Crystal record: Zr3Ti3In2C2 (P-4m2)

The starting structure is that of Ti3AlN (Pm-3m), with Al replaced by In and N replaced by C and half of the Ti replaced by Zr in one ordered arrangement.

Structure relaxed by PBE in the program ABINIT. Also run on that structure: LAK (VASP). Relaxed separately: the machine-learned potential SevenNet-l3i5.

Computing times, on virtual CPUs of a shared server
Method | k-points | One run
PBE (ABINIT) | 7×7×4 | 2.7 min on 16 CPUs
LAK (VASP) | 7×7×4 | not given
SevenNet-l3i5 | n/a | under 1 s on 1 CPU
One run is the wall time to compute the 10-atom cell from scratch, at fixed geometry with those k-points, plus any analysis of its bands, orbitals and charges, which differs between methods.

The density of states is a broadened average over interpolated bands, and can be 20% or more from the value at the Fermi level itself. The formation energy's elemental references include diamond-cubic C.

{"space_group": "P-4m2 (No. 115)", "abc_angstrom": [4.432, 4.432, 8.828], "angles": [90, 90, 90], "sites": [["C", "2f", 0.5, 0.5, 0.259], ["Ti", "2g", 0, 0.5, 0.2606], ["Ti", "1c", 0.5, 0.5, 0.5], ["Zr", "2g", 0.5, 0, 0.2591], ["Zr", "1b", 0.5, 0.5, 0], ["In", "1a", 0, 0, 0], ["In", "1d", 0, 0, 0.5]]}

Property | PBE | SevenNet-l3i5 | LAK
Formation energy (eV/atom) | −0.545 | −0.576 | n/a
Volume per atom (Å³) | 17.34 | 17.28 | n/a
Bulk modulus (GPa) | n/a | 139 | n/a
Density of states at E_F (states/eV per atom) | 0.66 | n/a | 0.58

It has no band gap in PBE, and the states at the Fermi level are mainly Ti d and Zr d.

At 0 K, SevenNet-l3i5 finds no imaginary vibration in a supercell of 40 atoms. In PBE another ordering, of space group Pmmm, lies 27 meV/atom lower.